Relaxed structures: NbSi3C4

One point defect at a time was put into NbSi3C4: C vacancy (site 2 of 4); Si vacancy (site 1 of 3). The perfect cell has 32 atoms. Its lattice was held, and the atoms relaxed.

A neutral C vacancy (site 2 of 4) in NbSi3C4 (P3m1), 32-atom cell, relaxed in r2SCAN (VASP):
{"group": "P3m1", "cell": {"a": 6.265, "c": 10.625}, "sites": [["C", "1b", "1/3", "2/3", 0.0052], ["C", "1b", "1/3", "2/3", 0.4777], ["C", "1c", "2/3", "1/3", 0.2423], ["C", "3d", 0.0051, 0.5025, 0.7688], ["C", "3d", 0.1665, 0.3331, 0.2414], ["C", "3d", 0.3154, 0.1577, 0.479], ["C", "3d", 0.33, 0.165, 0.0012], ["Nb", "1a", 0, 0, 0.6013], ["Nb", "3d", 0.5035, 0.0071, 0.5646], ["Si", "1b", "1/3", "2/3", 0.2988], ["Si", "1b", "1/3", "2/3", 0.8259], ["Si", "1c", "2/3", "1/3", 0.0599], ["Si", "3d", 0.1665, 0.3331, 0.0616], ["Si", "3d", 0.3307, 0.1653, 0.3011], ["Si", "3d", 0.3383, 0.1692, 0.8195]]}

A neutral C vacancy (site 2 of 4) in NbSi3C4 (P3m1), 32-atom cell, relaxed in PBEsol (GPAW):
{"group": "P3m1", "cell": {"a": 6.26, "c": 10.606}, "sites": [["C", "1b", "1/3", "2/3", 0.005], ["C", "1b", "1/3", "2/3", 0.479], ["C", "1c", "2/3", "1/3", 0.2423], ["C", "3d", 0.0049, 0.5025, 0.7674], ["C", "3d", 0.1665, 0.333, 0.2418], ["C", "3d", 0.3135, 0.1567, 0.4803], ["C", "3d", 0.3299, 0.1649, 0.0008], ["Nb", "1a", 0, 0, 0.6009], ["Nb", "3d", 0.5033, 0.0066, 0.5649], ["Si", "1b", "1/3", "2/3", 0.2992], ["Si", "1b", "1/3", "2/3", 0.8249], ["Si", "1c", "2/3", "1/3", 0.0593], ["Si", "3d", 0.1666, 0.3331, 0.0616], ["Si", "3d", 0.3311, 0.1656, 0.3016], ["Si", "3d", 0.3365, 0.1683, 0.8189]]}

A neutral Si vacancy (site 1 of 3) in NbSi3C4 (P3m1), 32-atom cell, relaxed in r2SCAN (VASP):
{"group": "P3m1", "cell": {"a": 6.265, "c": 10.625}, "sites": [["C", "1a", 0, 0, 0.2504], ["C", "1b", "1/3", "2/3", 0.7566], ["C", "1c", "2/3", "1/3", 0.008], ["C", "1c", "2/3", "1/3", 0.4772], ["C", "3d", 0.163, 0.326, 0.4776], ["C", "3d", 0.1933, 0.3866, 0.9978], ["C", "3d", 0.3338, 0.1669, 0.7731], ["C", "3d", 0.5003, 0.0006, 0.2449], ["Nb", "1b", "1/3", "2/3", 0.5591], ["Nb", "3d", 0.3355, 0.1678, 0.569], ["Si", "1c", "2/3", "1/3", 0.3007], ["Si", "1c", "2/3", "1/3", 0.8284], ["Si", "3d", 0.163, 0.3259, 0.2958], ["Si", "3d", 0.1677, 0.3355, 0.8235], ["Si", "3d", 0.5025, 0.0049, 0.068]]}

A neutral Si vacancy (site 1 of 3) in NbSi3C4 (P3m1), 32-atom cell, relaxed in PBEsol (GPAW):
{"group": "P3m1", "cell": {"a": 6.26, "c": 10.606}, "sites": [["C", "1a", 0, 0, 0.2488], ["C", "1b", "1/3", "2/3", 0.7552], ["C", "1c", "2/3", "1/3", 0.0075], ["C", "1c", "2/3", "1/3", 0.4793], ["C", "3d", 0.1629, 0.3257, 0.4786], ["C", "3d", 0.1928, 0.3856, 0.9977], ["C", "3d", 0.3339, 0.167, 0.7717], ["C", "3d", 0.5004, 0.0007, 0.2457], ["Nb", "1b", "1/3", "2/3", 0.5588], ["Nb", "3d", 0.3349, 0.1674, 0.5696], ["Si", "1c", "2/3", "1/3", 0.3019], ["Si", "1c", "2/3", "1/3", 0.8273], ["Si", "3d", 0.1632, 0.3264, 0.2962], ["Si", "3d", 0.1679, 0.3357, 0.8225], ["Si", "3d", 0.5028, 0.0055, 0.0682]]}
